Relaxed structures: Si4GeSn3

In Si4GeSn3, every Si atom was replaced by V, Mo or Pb. Each began in the structure of Si4GeSn3, and the atoms and the lattice relaxed within its symmetry.

Si4GeSn3 (Amm2), relaxed in r2SCAN+rVV10 (our DFT code):
{"group": "Amm2", "cell": {"a": 4.162, "b": 8.223, "c": 11.841}, "sites": [["Ge", "2b", 0.5, 0, 0.3635], ["Si", "2a", 0, 0, 0.2492], ["Si", "2a", 0, 0, 0.7382], ["Si", "4d", 0, 0.2496, 0.1361], ["Sn", "2b", 0.5, 0, 0.8624], ["Sn", "4e", 0.5, 0.2423, 0.5073]]}

Si4GeSn3 (Amm2), relaxed in HSE06 (our DFT code):
{"group": "Amm2", "cell": {"a": 4.169, "b": 8.246, "c": 11.86}, "sites": [["Ge", "2b", 0.5, 0, 0.3639], ["Si", "2a", 0, 0, 0.2489], ["Si", "2a", 0, 0, 0.7383], ["Si", "4d", 0, 0.2498, 0.1359], ["Sn", "2b", 0.5, 0, 0.8626], ["Sn", "4e", 0.5, 0.2426, 0.5072]]}

Si4GeSn3 (Amm2), relaxed in HISS+SOC (our DFT code):
{"group": "Amm2", "cell": {"a": 4.145, "b": 8.21, "c": 11.788}, "sites": [["Ge", "2b", 0.5, 0, 0.3641], ["Si", "2a", 0, 0, 0.249], ["Si", "2a", 0, 0, 0.7386], ["Si", "4d", 0, 0.2499, 0.1357], ["Sn", "2b", 0.5, 0, 0.863], ["Sn", "4e", 0.5, 0.2425, 0.5069]]}

Si4GeSn3 (Amm2), relaxed in LDA (CP2K):
{"group": "Amm2", "cell": {"a": 4.114, "b": 8.139, "c": 11.654}, "sites": [["Ge", "2b", 0.5, 0, 0.3641], ["Si", "2a", 0, 0, 0.249], ["Si", "2a", 0, 0, 0.7391], ["Si", "4d", 0, 0.2497, 0.1354], ["Sn", "2b", 0.5, 0, 0.8637], ["Sn", "4e", 0.5, 0.2427, 0.5067]]}

V4GeSn3 (Amm2), unstable to distortion according to a learned potential, relaxed in PBEsol (our DFT code) (doubtful: two programs disagree under PBEsol):
{"group": "Amm2", "cell": {"a": 4.168, "b": 6.376, "c": 11.451}, "sites": [["Ge", "2b", 0.5, 0, 0.2549], ["Sn", "2b", 0.5, 0, 0.7833], ["Sn", "4e", 0.5, 0.2389, 0.0222], ["V", "2a", 0, 0, 0.3835], ["V", "2a", 0, 0, 0.5808], ["V", "4d", 0, 0.2431, 0.2265]]}

V4GeSn3 (Amm2), unstable to distortion according to a learned potential, relaxed in r2SCAN+rVV10 (our DFT code):
{"group": "Amm2", "cell": {"a": 4.084, "b": 6.462, "c": 11.616}, "sites": [["Ge", "2b", 0.5, 0, 0.2522], ["Sn", "2b", 0.5, 0, 0.7945], ["Sn", "4e", 0.5, 0.2304, 0.0289], ["V", "2a", 0, 0, 0.3874], ["V", "2a", 0, 0, 0.5659], ["V", "4d", 0, 0.2495, 0.7211]]}

Mo4GeSn3 (P-6m2), relaxed in PBEsol (our DFT code):
{"group": "P-6m2", "cell": {"a": 6.328, "c": 4.068}, "sites": [["Ge", "1b", 0, 0, 0.5], ["Mo", "1e", "2/3", "1/3", 0], ["Mo", "3j", 0.155, 0.3101, 0], ["Sn", "3k", 0.0012, 0.5006, 0.5]]}

Mo4GeSn3 (P-6m2), relaxed in r2SCAN+rVV10 (our DFT code):
{"group": "P-6m2", "cell": {"a": 6.411, "c": 4.02}, "sites": [["Ge", "1b", 0, 0, 0.5], ["Mo", "1e", "2/3", "1/3", 0], ["Mo", "3j", 0.1545, 0.3089, 0], ["Sn", "3k", 0.0019, 0.5009, 0.5]]}

Mo4GeSn3 (P-6m2), relaxed in HSE06 (our DFT code):
{"group": "P-6m2", "cell": {"a": 6.422, "c": 3.981}, "sites": [["Ge", "1b", 0, 0, 0.5], ["Mo", "1e", "2/3", "1/3", 0], ["Mo", "3j", 0.1549, 0.3099, 0], ["Sn", "3k", 0.0016, 0.5008, 0.5]]}

Mo4GeSn3 (P-6m2), relaxed in HISS+SOC (our DFT code):
{"group": "P-6m2", "cell": {"a": 6.56, "c": 3.821}, "sites": [["Ge", "1b", 0, 0, 0.5], ["Mo", "1e", "2/3", "1/3", 0], ["Mo", "3j", 0.157, 0.3139, 0], ["Sn", "3k", 0.0013, 0.5007, 0.5]]}

Pb4GeSn3 (Amm2), relaxed in PBEsol (our DFT code):
{"group": "Amm2", "cell": {"a": 4.679, "b": 9.287, "c": 13.39}, "sites": [["Ge", "2b", 0.5, 0, 0.3781], ["Pb", "2a", 0, 0, 0.2628], ["Pb", "2a", 0, 0, 0.7528], ["Pb", "4d", 0, 0.2478, 0.121], ["Sn", "2b", 0.5, 0, 0.8787], ["Sn", "4e", 0.5, 0.2398, 0.4928]]}

Pb4GeSn3 (Amm2), relaxed in r2SCAN+rVV10 (our DFT code):
{"group": "Amm2", "cell": {"a": 4.672, "b": 9.269, "c": 13.376}, "sites": [["Ge", "2b", 0.5, 0, 0.3783], ["Pb", "2a", 0, 0, 0.2629], ["Pb", "2a", 0, 0, 0.7526], ["Pb", "4d", 0, 0.2478, 0.121], ["Sn", "2b", 0.5, 0, 0.8785], ["Sn", "4e", 0.5, 0.2399, 0.4929]]}

Pb4GeSn3 (Amm2), relaxed in HSE06 (our DFT code):
{"group": "Amm2", "cell": {"a": 4.694, "b": 9.321, "c": 13.42}, "sites": [["Ge", "2b", 0.5, 0, 0.3781], ["Pb", "2a", 0, 0, 0.2621], ["Pb", "2a", 0, 0, 0.7528], ["Pb", "4d", 0, 0.2485, 0.1212], ["Sn", "2b", 0.5, 0, 0.8785], ["Sn", "4e", 0.5, 0.2401, 0.4931]]}

Pb4GeSn3 (Amm2), relaxed in HISS+SOC (our DFT code):
{"group": "Amm2", "cell": {"a": 4.666, "b": 9.247, "c": 13.289}, "sites": [["Ge", "2b", 0.5, 0, 0.3779], ["Pb", "2a", 0, 0, 0.2622], ["Pb", "2a", 0, 0, 0.7527], ["Pb", "4d", 0, 0.2483, 0.1212], ["Sn", "2b", 0.5, 0, 0.8783], ["Sn", "4e", 0.5, 0.24, 0.4932]]}

Pb4GeSn3 (Amm2), relaxed in LDA (CP2K):
{"group": "Amm2", "cell": {"a": 4.56, "b": 9.079, "c": 12.979}, "sites": [["Ge", "2b", 0.5, 0, 0.3773], ["Pb", "2a", 0, 0, 0.2607], ["Pb", "2a", 0, 0, 0.7515], ["Pb", "4d", 0, 0.2484, 0.1224], ["Sn", "2b", 0.5, 0, 0.8775], ["Sn", "4e", 0.5, 0.241, 0.4941]]}
